Relaxed structures: PbB2ZrO6

In PbB2ZrO6, one Pb atom in 7 was replaced by Ga or Bi. All runs used one cell of 70 atoms, in which the atoms and the lattice relaxed.

PbB2ZrO6 (R-3), relaxed in r2SCAN+rVV10:
{"group": "R-3", "cell": {"a": 5.077, "c": 16.476}, "sites": [["B", "6c", 0, 0, 0.2406], ["O", "18f", 0.0374, 0.6056, 0.9081], ["Pb", "3a", 0, 0, 0], ["Zr", "3b", 0, 0, 0.5]]}

Ga substituting for Pb in PbB2ZrO6 (R-3), 1 in 7, spin-polarized, relaxed in r2SCAN:
{"group": "R-3", "cell": {"a": 13.374, "c": 16.535}, "sites": [["B", "6c", 0, 0, 0.2385], ["B", "18f", 0.0456, 0.2342, 0.9086], ["B", "18f", 0.0483, 0.2392, 0.426], ["Ga", "3a", 0, 0, 0], ["O", "18f", 0.0083, 0.3663, 0.5703], ["O", "18f", 0.015, 0.5388, 0.9058], ["O", "18f", 0.017, 0.9068, 0.7605], ["O", "18f", 0.0441, 0.8785, 0.0861], ["O", "18f", 0.048, 0.6057, 0.2447], ["O", "18f", 0.0631, 0.1449, 0.4256], ["O", "18f", 0.0758, 0.567, 0.5754], ["Pb", "18f", 0.0466, 0.2379, 0.6666], ["Zr", "3b", 0, 0, 0.5], ["Zr", "18f", 0.0455, 0.2368, 0.164]]}

Ga substituting for Pb in PbB2ZrO6 (R-3), 1 in 7, spin-polarized, relaxed in PBEsol:
{"group": "R-3", "cell": {"a": 13.353, "c": 16.438}, "sites": [["B", "6c", 0, 0, 0.2387], ["B", "18f", 0.0455, 0.8112, 0.9088], ["B", "18f", 0.0484, 0.8092, 0.4259], ["Ga", "3a", 0, 0, 0], ["O", "18f", 0.0078, 0.6421, 0.5705], ["O", "18f", 0.0157, 0.4763, 0.906], ["O", "18f", 0.0174, 0.1108, 0.7603], ["O", "18f", 0.0446, 0.1658, 0.0859], ["O", "18f", 0.048, 0.443, 0.2448], ["O", "18f", 0.0637, 0.919, 0.4254], ["O", "18f", 0.0757, 0.5084, 0.5756], ["Pb", "18f", 0.0465, 0.8087, 0.6666], ["Zr", "3b", 0, 0, 0.5], ["Zr", "18f", 0.0456, 0.8087, 0.164]]}

Ga substituting for Pb in PbB2ZrO6 (R-3), 1 in 7, spin-polarized, relaxed in r2SCAN+rVV10:
{"group": "R-3", "cell": {"a": 13.36, "c": 16.359}, "sites": [["B", "6c", 0, 0, 0.2391], ["B", "18f", 0.0453, 0.2339, 0.9091], ["B", "18f", 0.0483, 0.2393, 0.4253], ["Ga", "3a", 0, 0, 0], ["O", "18f", 0.0088, 0.3662, 0.5703], ["O", "18f", 0.015, 0.5385, 0.9062], ["O", "18f", 0.0168, 0.9066, 0.7599], ["O", "18f", 0.0441, 0.8791, 0.0854], ["O", "18f", 0.0475, 0.6057, 0.2458], ["O", "18f", 0.0625, 0.1447, 0.425], ["O", "18f", 0.0756, 0.5667, 0.5759], ["Pb", "18f", 0.0463, 0.2376, 0.6666], ["Zr", "3b", 0, 0, 0.5], ["Zr", "18f", 0.0454, 0.2368, 0.1638]]}

Bi substituting for Pb in PbB2ZrO6 (R-3), 1 in 7, spin-polarized, relaxed in r2SCAN:
{"group": "R-3", "cell": {"a": 13.399, "c": 16.835}, "sites": [["B", "6c", 0, 0, 0.2414], ["B", "18f", 0.0467, 0.8092, 0.427], ["B", "18f", 0.0487, 0.8114, 0.9049], ["Bi", "3a", 0, 0, 0], ["O", "18f", 0.0045, 0.6372, 0.5741], ["O", "18f", 0.0139, 0.4735, 0.9083], ["O", "18f", 0.0157, 0.1096, 0.7576], ["O", "18f", 0.0429, 0.1689, 0.0966], ["O", "18f", 0.0494, 0.446, 0.2395], ["O", "18f", 0.0637, 0.9191, 0.426], ["O", "18f", 0.0768, 0.5073, 0.5726], ["Pb", "18f", 0.0466, 0.8093, 0.6667], ["Zr", "3b", 0, 0, 0.5], ["Zr", "18f", 0.0475, 0.809, 0.1681]]}

Bi substituting for Pb in PbB2ZrO6 (R-3), 1 in 7, spin-polarized, relaxed in PBEsol:
{"group": "R-3", "cell": {"a": 13.373, "c": 16.708}, "sites": [["B", "6c", 0, 0, 0.2412], ["B", "18f", 0.0469, 0.8093, 0.4266], ["B", "18f", 0.0481, 0.8114, 0.9056], ["Bi", "3a", 0, 0, 0], ["O", "18f", 0.0048, 0.6382, 0.5738], ["O", "18f", 0.0147, 0.474, 0.9083], ["O", "18f", 0.0162, 0.1102, 0.7578], ["O", "18f", 0.0437, 0.1683, 0.0949], ["O", "18f", 0.0492, 0.4462, 0.2403], ["O", "18f", 0.0642, 0.9198, 0.4257], ["O", "18f", 0.0768, 0.5072, 0.5734], ["Pb", "18f", 0.0467, 0.8094, 0.6667], ["Zr", "3b", 0, 0, 0.5], ["Zr", "18f", 0.0473, 0.8088, 0.1678]]}

Bi substituting for Pb in PbB2ZrO6 (R-3), 1 in 7, spin-polarized, relaxed in r2SCAN+rVV10:
{"group": "R-3", "cell": {"a": 13.389, "c": 16.653}, "sites": [["B", "6c", 0, 0, 0.242], ["B", "18f", 0.0467, 0.8092, 0.4263], ["B", "18f", 0.0486, 0.8114, 0.9055], ["Bi", "3a", 0, 0, 0], ["O", "18f", 0.0045, 0.6373, 0.5745], ["O", "18f", 0.0138, 0.4736, 0.9088], ["O", "18f", 0.0154, 0.1095, 0.757], ["O", "18f", 0.0429, 0.1688, 0.096], ["O", "18f", 0.0493, 0.4459, 0.2403], ["O", "18f", 0.0635, 0.9191, 0.4254], ["O", "18f", 0.0768, 0.5073, 0.5733], ["Pb", "18f", 0.0467, 0.8093, 0.6667], ["Zr", "3b", 0, 0, 0.5], ["Zr", "18f", 0.0475, 0.809, 0.1681]]}
